Relaxed structures: Hf2Ta5C7

A uniaxial stress strained Hf2Ta5C7 along [110]. Positive strain is tensile. Indices refer to the conventional cell of the ordered crystal (I4/mmm). On the cubic axes of the simpler crystal in which Hf and Ta aren't told apart, [110] is of the type <100>. The atoms and the rest of the lattice relaxed, so that the only stress is the imposed one.

Hf2Ta5C7 (I4/mmm), +1% uniaxial strain along [110], relaxed in PBE (VASP):
{"group": "Fmmm", "cell": {"a": 4.519, "b": 4.571, "c": 31.545}, "sites": [["C", "4a", 0, 0, 0], ["C", "8i", 0, 0, 0.1445], ["C", "8i", 0, 0, 0.2854], ["C", "8i", 0, 0, 0.428], ["Hf", "8i", 0, 0, 0.072], ["Ta", "4b", 0, 0, 0.5], ["Ta", "8i", 0, 0, 0.2148], ["Ta", "8i", 0, 0, 0.3564]]}

Hf2Ta5C7 (I4/mmm), +2% uniaxial strain along [110], relaxed in PBE (VASP):
{"group": "Fmmm", "cell": {"a": 4.512, "b": 4.616, "c": 31.503}, "sites": [["C", "4a", 0, 0, 0], ["C", "8i", 0, 0, 0.1445], ["C", "8i", 0, 0, 0.2854], ["C", "8i", 0, 0, 0.428], ["Hf", "8i", 0, 0, 0.072], ["Ta", "4b", 0, 0, 0.5], ["Ta", "8i", 0, 0, 0.2148], ["Ta", "8i", 0, 0, 0.3564]]}

Hf2Ta5C7 (I4/mmm), +3% uniaxial strain along [110], relaxed in PBE (VASP):
{"group": "Fmmm", "cell": {"a": 4.505, "b": 4.661, "c": 31.463}, "sites": [["C", "4a", 0, 0, 0], ["C", "8i", 0, 0, 0.1444], ["C", "8i", 0, 0, 0.2855], ["C", "8i", 0, 0, 0.428], ["Hf", "8i", 0, 0, 0.072], ["Ta", "4b", 0, 0, 0.5], ["Ta", "8i", 0, 0, 0.2148], ["Ta", "8i", 0, 0, 0.3564]]}

Hf2Ta5C7 (I4/mmm), +3% uniaxial strain along [110], other dimensions held, relaxed in PBE (VASP):
{"group": "Fmmm", "cell": {"a": 4.525, "b": 4.661, "c": 31.591}, "sites": [["C", "4a", 0, 0, 0], ["C", "8i", 0, 0, 0.1445], ["C", "8i", 0, 0, 0.2854], ["C", "8i", 0, 0, 0.428], ["Hf", "8i", 0, 0, 0.0721], ["Ta", "4b", 0, 0, 0.5], ["Ta", "8i", 0, 0, 0.2148], ["Ta", "8i", 0, 0, 0.3563]]}
